Relaxed structures: Pd6Au2Ag

Films of Pd6Au2Ag were cut with (001) or (100) faces. Each has the bulk's composition, and bare surfaces. Indices refer to the conventional cell of the ordered crystal (C2/m). The in-plane lattice was held at the bulk's, and all atoms relaxed.

Pd6Au2Ag (C2/m), relaxed in PBEsol:
{"group": "C2/m", "cell": {"a": 8.838, "b": 3.918, "c": 8.366, "beta": 108.4}, "sites": [["Ag", "2a", 0, 0, 0], ["Au", "4i", 0.168, 0.5, 0.2245], ["Pd", "4i", 0.0008, 0, 0.664], ["Pd", "4i", 0.1652, 0.5, 0.5543], ["Pd", "4i", 0.1666, 0.5, 0.8872]]}

The (001) surface of Pd6Au2Ag (C2/m), 7.9 Å film, relaxed in r2SCAN:
9
Lattice="4.8878 0.015 0 -1.5939 3.5963 0 0 0 20.0769" pbc="T T F"
Pd 4.012 1.778 6.608
Pd 1.664 2.889 7.35
Au 0.864 0.383 8.145
Pd 3.29 1.458 9.174
Ag 0.848 2.527 10.038
Pd 0 0 10.903
Au 2.426 1.075 11.932
Pd 0.033 2.166 12.727
Pd 2.572 3.291 13.469

The (001) surface of Pd6Au2Ag (C2/m), 7.9 Å film, relaxed in PBEsol:
9
Lattice="4.8337 -0.0005 0 -1.5876 3.5821 0 0 0 20.0769" pbc="T T F"
Pd 3.971 1.76 6.645
Pd 1.641 2.87 7.381
Au 0.854 0.378 8.17
Pd 3.247 1.439 9.182
Ag 0.831 2.511 10.038
Pd 0.002 0.001 10.894
Au 2.396 1.062 11.907
Pd 0.021 2.152 12.696
Pd 2.524 3.262 13.432

The (100) surface of Pd6Au2Ag (C2/m), 8.4 Å film, relaxed in r2SCAN:
18
Lattice="3.9337 0 0 0 8.4635 0 0 0 20.011" pbc="T T F"
Pd 0 0.073 6.526
Au 0 5.635 6.487
Pd 0 2.85 6.615
Pd 1.967 1.455 7.842
Ag 1.967 7.064 7.806
Pd 1.967 4.228 7.892
Au 0 0.007 9.289
Pd 0 2.814 9.318
Pd 0 5.634 9.309
Pd 1.967 1.413 10.693
Au 1.967 4.22 10.722
Pd 1.967 7.057 10.702
Pd 0 -0.001 12.119
Pd 0 2.772 12.169
Ag 0 5.627 12.205
Pd 1.967 1.377 13.396
Pd 1.967 4.154 13.485
Au 1.967 7.056 13.524

The (100) surface of Pd6Au2Ag (C2/m), 8.4 Å film, relaxed in PBEsol:
18
Lattice="3.9181 0 0 0 8.3656 0 0 0 20.011" pbc="T T F"
Au 0 5.569 6.531
Pd 0 0.067 6.572
Pd 0 2.808 6.652
Ag 1.959 6.979 7.834
Pd 1.959 1.434 7.87
Pd 1.959 4.174 7.909
Au 0 0.004 9.303
Pd 0 2.781 9.324
Pd 0 5.567 9.317
Pd 1.959 1.397 10.687
Au 1.959 4.175 10.708
Pd 1.959 6.977 10.694
Pd 0 0.004 12.102
Pd 0 2.744 12.141
Ag 0 5.565 12.177
Pd 1.959 1.371 13.359
Pd 1.959 4.111 13.439
Au 1.959 6.975 13.48
